Relaxed structures: HfZrGe2O8

In HfZrGe2O8, one Ge atom in 8 (site 2 of 2) was replaced by Ga or Sb. All runs used one cell of 48 atoms, in which the atoms and the lattice relaxed.

HfZrGe2O8 (Pm), relaxed in r2SCAN+D3(BJ):
{"group": "Pm", "cell": {"a": 4.591, "b": 3.077, "c": 9.281, "beta": 90.04}, "sites": [["Ge", "1a", 0.003, 0, 0.4862], ["Ge", "1b", 0.503, 0.5, 0.2625], ["Hf", "1a", 0.999, 0, 0.0147], ["O", "1a", 0.2806, 0, 0.632], ["O", "1a", 0.3206, 0, 0.171], ["O", "1a", 0.6972, 0, 0.3535], ["O", "1a", 0.6997, 0, 0.8419], ["O", "1b", 0.1974, 0.5, 0.9109], ["O", "1b", 0.1976, 0.5, 0.3953], ["O", "1b", 0.7811, 0.5, 0.1175], ["O", "1b", 0.8215, 0.5, 0.5778], ["Zr", "1b", 0.4992, 0.5, 0.7366]]}

Ga substituting for Ge (site 2 of 2) in HfZrGe2O8 (Pm), 1 in 8, spin-polarized, relaxed in r2SCAN:
48
Lattice="4.6174 -6.1786 -0.0049 4.6174 6.1786 -0.0049 -4.6273 0 9.3161" pbc="T T T"
Hf 4.63 -3.093 0.125
Hf -0.01 0 0.12
Hf 4.641 0 0.12
Hf 4.63 3.093 0.125
O 1 -1.534 1.095
O 5.639 -1.543 1.09
O 1 1.534 1.095
O 5.639 1.543 1.09
O 3.126 -3.06 1.57
O 3.154 0 1.559
O 7.758 0 1.603
O 3.126 3.06 1.57
Ge 2.293 -4.615 2.448
Ge 2.292 -1.522 2.434
Ge 2.292 1.522 2.434
Ge 2.293 4.615 2.448
O 1.38 -3.085 3.27
O 1.449 0 3.276
O 6.012 0 3.29
O 1.38 3.085 3.27
O 3.672 -4.564 3.671
O 3.706 -1.538 3.672
O 3.706 1.538 3.672
O 3.672 4.564 3.671
Ge 4.59 -3.086 4.524
Ga -0.036 0 4.506
Ge 4.598 0 4.533
Ge 4.59 3.086 4.524
O 0.813 -4.645 5.38
O 0.828 -1.649 5.396
O 0.828 1.649 5.396
O 0.813 4.645 5.38
O 3.312 -3.08 5.893
O -1.32 0 5.942
O 3.302 0 5.878
O 3.312 3.08 5.893
Zr 2.279 -1.553 6.844
Zr 2.279 1.553 6.844
Zr 2.318 -4.643 6.859
Zr 2.318 4.643 6.859
O 1.384 0 7.836
O 1.396 -3.097 7.866
O -3.241 0 7.858
O 1.396 3.097 7.866
O 3.696 -1.551 8.482
O -0.899 -1.544 8.479
O -0.899 1.544 8.479
O 3.696 1.551 8.482

Ga substituting for Ge (site 2 of 2) in HfZrGe2O8 (Pm), 1 in 8, spin-polarized, relaxed in PBEsol:
48
Lattice="4.6237 -6.1774 -0.0048 4.6237 6.1774 -0.0048 -4.6333 0 9.3099" pbc="T T T"
Hf 4.635 -3.093 0.116
Hf -0.014 0 0.109
Hf 4.645 0 0.112
Hf 4.635 3.093 0.116
O 0.994 -1.533 1.082
O 5.639 -1.543 1.079
O 0.994 1.533 1.082
O 5.639 1.543 1.079
O 3.16 0 1.549
O 3.133 -3.061 1.56
O 7.769 0 1.589
O 3.133 3.061 1.56
Ge 2.298 -4.615 2.442
Ge 2.293 -1.522 2.428
Ge 2.293 1.522 2.428
Ge 2.298 4.615 2.442
O 1.387 -3.083 3.268
O 1.455 0 3.277
O 6.026 0 3.288
O 1.387 3.083 3.268
O 3.684 -4.569 3.672
O 3.717 -1.538 3.672
O 3.717 1.538 3.672
O 3.684 4.569 3.672
Ge 4.596 -3.087 4.528
Ga -0.034 0 4.512
Ge 4.604 0 4.537
Ge 4.596 3.087 4.528
O 0.818 -4.642 5.389
O 0.832 -1.642 5.404
O 0.832 1.642 5.404
O 0.818 4.642 5.389
O 3.309 -3.08 5.901
O -1.329 0 5.949
O 3.3 0 5.888
O 3.309 3.08 5.901
Zr 2.28 -1.552 6.845
Zr 2.28 1.552 6.845
Zr 2.32 -4.642 6.861
Zr 2.32 4.642 6.861
O 1.391 0 7.835
O 1.4 -3.096 7.86
O -3.243 0 7.853
O 1.4 3.096 7.86
O 3.702 -1.553 8.468
O -0.9 -1.544 8.468
O -0.9 1.544 8.468
O 3.702 1.553 8.468

Ga substituting for Ge (site 2 of 2) in HfZrGe2O8 (Pm), 1 in 8, spin-polarized, relaxed in r2SCAN+D3(BJ):
48
Lattice="4.6048 -6.1682 -0.0048 4.6048 6.1682 -0.0048 -4.6145 0 9.2964" pbc="T T T"
Hf 4.617 -3.088 0.125
Hf -0.01 0 0.12
Hf 4.627 0 0.12
Hf 4.617 3.088 0.125
O 0.999 -1.531 1.093
O 5.625 -1.54 1.087
O 0.999 1.531 1.093
O 5.625 1.54 1.087
O 3.118 -3.055 1.568
O 3.146 0 1.558
O 7.739 0 1.602
O 3.118 3.055 1.568
Ge 2.287 -4.608 2.443
Ge 2.286 -1.52 2.43
Ge 2.286 1.52 2.43
Ge 2.287 4.608 2.443
O 1.376 -3.08 3.263
O 1.445 0 3.27
O 5.996 0 3.282
O 1.376 3.08 3.263
O 3.662 -4.557 3.665
O 3.696 -1.536 3.665
O 3.696 1.536 3.665
O 3.662 4.557 3.665
Ge 4.578 -3.081 4.514
Ga -0.035 0 4.496
Ge 4.586 0 4.522
Ge 4.578 3.081 4.514
O 0.814 -4.637 5.366
O 0.829 -1.645 5.384
O 0.829 1.645 5.384
O 0.814 4.637 5.366
O 3.306 -3.074 5.881
O -1.313 0 5.93
O 3.296 0 5.866
O 3.306 3.074 5.881
Zr 2.312 -4.635 6.844
Zr 2.274 -1.55 6.83
Zr 2.274 1.55 6.83
Zr 2.312 4.635 6.844
O 1.388 -3.092 7.848
O -3.236 0 7.839
O 1.375 0 7.817
O 1.388 3.092 7.848
O -0.901 -1.542 8.462
O 3.681 -1.549 8.467
O -0.901 1.542 8.462
O 3.681 1.549 8.467

Sb substituting for Ge (site 2 of 2) in HfZrGe2O8 (Pm), 1 in 8, relaxed in r2SCAN:
48
Lattice="4.6447 -6.2089 -0.0087 4.6447 6.2089 -0.0087 -4.6622 0 9.3614" pbc="T T T"
Hf 4.66 -3.101 0.129
Hf 4.658 0 0.067
Hf 4.66 3.101 0.129
Hf 0.002 0 0.169
O 1.004 -1.552 1.098
O 5.654 -1.535 1.063
O 5.654 1.535 1.063
O 1.004 1.552 1.098
O 3.181 0 1.526
O 3.143 -3.088 1.556
O 7.805 0 1.624
O 3.143 3.088 1.556
Ge 2.262 -4.643 2.439
Ge 2.356 -1.563 2.389
Ge 2.356 1.563 2.389
Ge 2.262 4.643 2.439
O 1.516 0 3.247
O 1.393 -3.121 3.28
O 6.056 0 3.31
O 1.393 3.121 3.28
O 3.69 -4.558 3.674
O 3.733 -1.539 3.676
O 3.733 1.539 3.676
O 3.69 4.558 3.674
Ge 4.624 -3.037 4.546
Sb -0.019 0 4.541
Ge 4.616 0 4.538
Ge 4.624 3.037 4.546
O 0.839 -1.673 5.431
O 5.439 -1.523 5.418
O 5.439 1.523 5.418
O 0.839 1.673 5.431
O 3.308 -3.113 5.924
O 3.29 0 5.885
O 3.308 3.113 5.924
O -1.38 0 6.018
Zr 2.275 -4.645 6.931
Zr 2.361 -1.562 6.909
Zr 2.361 1.562 6.909
Zr 2.275 4.645 6.931
O 1.373 0 7.829
O 1.388 -3.086 7.915
O -3.284 0 7.933
O 1.388 3.086 7.915
O -0.924 -1.566 8.509
O 3.723 -1.548 8.526
O 3.723 1.548 8.526
O -0.924 1.566 8.509

Sb substituting for Ge (site 2 of 2) in HfZrGe2O8 (Pm), 1 in 8, relaxed in PBEsol:
48
Lattice="4.6508 -6.2069 -0.0075 4.6508 6.2069 -0.0075 -4.6658 0 9.3601" pbc="T T T"
Hf 4.663 -3.1 0.121
Hf 4.657 0 0.061
Hf 4.663 3.1 0.121
Hf 0.002 0 0.16
O 1 -1.553 1.085
O 5.652 -1.533 1.052
O 5.652 1.533 1.052
O 1 1.553 1.085
O 3.151 -3.093 1.547
O 3.185 0 1.52
O 3.151 3.093 1.547
O 7.819 0 1.614
Ge 2.267 -4.643 2.432
Ge 2.357 -1.565 2.387
Ge 2.357 1.565 2.387
Ge 2.267 4.643 2.432
O 1.406 -3.115 3.281
O 1.522 0 3.251
O 6.076 0 3.313
O 1.406 3.115 3.281
O 3.705 -4.56 3.676
O 3.748 -1.538 3.678
O 3.748 1.538 3.678
O 3.705 4.56 3.676
Ge 4.624 0 4.544
Ge 4.632 -3.038 4.554
Sb -0.017 0 4.551
Ge 4.632 3.038 4.554
O 0.802 -4.683 5.439
O 0.846 -1.669 5.445
O 0.846 1.669 5.445
O 0.802 4.683 5.439
O 3.305 -3.114 5.939
O 3.289 0 5.901
O 3.305 3.114 5.939
O -1.388 0 6.03
Zr 2.276 -4.642 6.939
Zr 2.365 -1.56 6.917
Zr 2.365 1.56 6.917
Zr 2.276 4.642 6.939
O 1.376 0 7.829
O 1.391 -3.083 7.912
O -3.286 0 7.928
O 1.391 3.083 7.912
O -0.928 -1.566 8.505
O 3.729 -1.547 8.522
O 3.729 1.547 8.522
O -0.928 1.566 8.505

Sb substituting for Ge (site 2 of 2) in HfZrGe2O8 (Pm), 1 in 8, relaxed in r2SCAN+D3(BJ):
48
Lattice="4.632 -6.198 -0.0088 4.632 6.198 -0.0088 -4.6497 0 9.3404" pbc="T T T"
Hf 4.648 -3.096 0.129
Hf 4.645 0 0.066
Hf 4.648 3.096 0.129
Hf 0.002 0 0.169
O 1.002 -1.55 1.098
O 5.639 -1.531 1.061
O 1.002 1.55 1.098
O 5.639 1.531 1.061
O 3.172 0 1.524
O 3.134 -3.085 1.553
O 7.785 0 1.621
O 3.134 3.085 1.553
Ge 2.258 -4.635 2.434
Ge 2.35 -1.561 2.385
Ge 2.35 1.561 2.385
Ge 2.258 4.635 2.434
O 1.513 0 3.241
O 1.39 -3.115 3.273
O 6.04 0 3.303
O 1.39 3.115 3.273
O 3.68 -4.55 3.666
O 3.724 -1.536 3.667
O 3.724 1.536 3.667
O 3.68 4.55 3.666
Ge 4.612 -3.032 4.535
Sb -0.018 0 4.531
Ge 4.604 0 4.527
Ge 4.612 3.032 4.535
O 0.838 -1.67 5.418
O 5.425 -1.52 5.405
O 5.425 1.52 5.405
O 0.838 1.67 5.418
O 3.301 -3.107 5.909
O 3.281 0 5.869
O 3.301 3.107 5.909
O -1.374 0 6.005
Zr 2.268 -4.636 6.915
Zr 2.355 -1.559 6.892
Zr 2.355 1.559 6.892
Zr 2.268 4.636 6.915
O 1.364 0 7.808
O 1.38 -3.08 7.896
O -3.28 0 7.915
O 1.38 3.08 7.896
O -0.926 -1.564 8.491
O 3.708 -1.545 8.508
O 3.708 1.545 8.508
O -0.926 1.564 8.491
